Relaxed structures: In5PAs2Sb2

In In5PAs2Sb2, every In atom was replaced by Al or Ga. Each began in the structure of In5PAs2Sb2, and the atoms and the lattice relaxed within its symmetry.

In5PAs2Sb2 (R3m), relaxed in r2SCAN:
{"group": "R3m", "cell": {"a": 4.417, "c": 54.235}, "sites": [["As", "3a", 0, 0, 0.6025], ["As", "3a", 0, 0, 0.7998], ["In", "3a", 0, 0, 0.1485], ["In", "3a", 0, 0, 0.3457], ["In", "3a", 0, 0, 0.5539], ["In", "3a", 0, 0, 0.7511], ["In", "3a", 0, 0, 0.9512], ["P", "3a", 0, 0, 0.9986], ["Sb", "3a", 0, 0, 0.2007], ["Sb", "3a", 0, 0, 0.3979]]}

In5PAs2Sb2 (R3m), relaxed in PBEsol:
{"group": "R3m", "cell": {"a": 4.395, "c": 53.984}, "sites": [["As", "3a", 0, 0, 0.2003], ["As", "3a", 0, 0, 0.3974], ["In", "3a", 0, 0, 0.0486], ["In", "3a", 0, 0, 0.249], ["In", "3a", 0, 0, 0.446], ["In", "3a", 0, 0, 0.6545], ["In", "3a", 0, 0, 0.8515], ["P", "3a", 0, 0, 0.0012], ["Sb", "3a", 0, 0, 0.6022], ["Sb", "3a", 0, 0, 0.7994]]}

Al5PAs2Sb2 (R3m), relaxed in r2SCAN:
{"group": "R3m", "cell": {"a": 4.125, "c": 50.688}, "sites": [["Al", "3a", 0, 0, 0.1483], ["Al", "3a", 0, 0, 0.3453], ["Al", "3a", 0, 0, 0.5543], ["Al", "3a", 0, 0, 0.7512], ["Al", "3a", 0, 0, 0.9514], ["As", "3a", 0, 0, 0.6028], ["As", "3a", 0, 0, 0.7998], ["P", "3a", 0, 0, 0.9983], ["Sb", "3a", 0, 0, 0.2008], ["Sb", "3a", 0, 0, 0.3977]]}

Al5PAs2Sb2 (R3m), relaxed in PBEsol:
{"group": "R3m", "cell": {"a": 4.117, "c": 50.579}, "sites": [["Al", "3a", 0, 0, 0.0485], ["Al", "3a", 0, 0, 0.2488], ["Al", "3a", 0, 0, 0.4456], ["Al", "3a", 0, 0, 0.6548], ["Al", "3a", 0, 0, 0.8517], ["As", "3a", 0, 0, 0.2002], ["As", "3a", 0, 0, 0.3971], ["P", "3a", 0, 0, 0.0016], ["Sb", "3a", 0, 0, 0.6024], ["Sb", "3a", 0, 0, 0.7993]]}

Ga5PAs2Sb2 (R3m), relaxed in r2SCAN:
{"group": "R3m", "cell": {"a": 4.113, "c": 50.426}, "sites": [["As", "3a", 0, 0, 0.6025], ["As", "3a", 0, 0, 0.7996], ["Ga", "3a", 0, 0, 0.1485], ["Ga", "3a", 0, 0, 0.3456], ["Ga", "3a", 0, 0, 0.554], ["Ga", "3a", 0, 0, 0.7511], ["Ga", "3a", 0, 0, 0.9513], ["P", "3a", 0, 0, 0.9983], ["Sb", "3a", 0, 0, 0.201], ["Sb", "3a", 0, 0, 0.3981]]}

Ga5PAs2Sb2 (R3m), relaxed in PBEsol:
{"group": "R3m", "cell": {"a": 4.104, "c": 50.288}, "sites": [["As", "3a", 0, 0, 0.6027], ["As", "3a", 0, 0, 0.7996], ["Ga", "3a", 0, 0, 0.1484], ["Ga", "3a", 0, 0, 0.3453], ["Ga", "3a", 0, 0, 0.5542], ["Ga", "3a", 0, 0, 0.751], ["Ga", "3a", 0, 0, 0.9515], ["P", "3a", 0, 0, 0.9985], ["Sb", "3a", 0, 0, 0.2009], ["Sb", "3a", 0, 0, 0.3979]]}

Ga5PAs2Sb2 (R3m), held on the lattice of In5PAs2Sb2, relaxed in r2SCAN:
{"group": "R3m", "cell": {"a": 4.418, "c": 54.231}, "sites": [["As", "3a", 0, 0, 0.6021], ["As", "3a", 0, 0, 0.7992], ["Ga", "3a", 0, 0, 0.1485], ["Ga", "3a", 0, 0, 0.3456], ["Ga", "3a", 0, 0, 0.554], ["Ga", "3a", 0, 0, 0.7509], ["Ga", "3a", 0, 0, 0.9515], ["P", "3a", 0, 0, 0.9976], ["Sb", "3a", 0, 0, 0.2017], ["Sb", "3a", 0, 0, 0.3988]]}

Ga5PAs2Sb2 (R3m), held on the lattice of In5PAs2Sb2, relaxed in PBEsol:
{"group": "R3m", "cell": {"a": 4.395, "c": 53.984}, "sites": [["As", "3a", 0, 0, 0.6023], ["As", "3a", 0, 0, 0.7993], ["Ga", "3a", 0, 0, 0.1484], ["Ga", "3a", 0, 0, 0.3454], ["Ga", "3a", 0, 0, 0.5541], ["Ga", "3a", 0, 0, 0.7509], ["Ga", "3a", 0, 0, 0.9515], ["P", "3a", 0, 0, 0.9977], ["Sb", "3a", 0, 0, 0.2016], ["Sb", "3a", 0, 0, 0.3987]]}
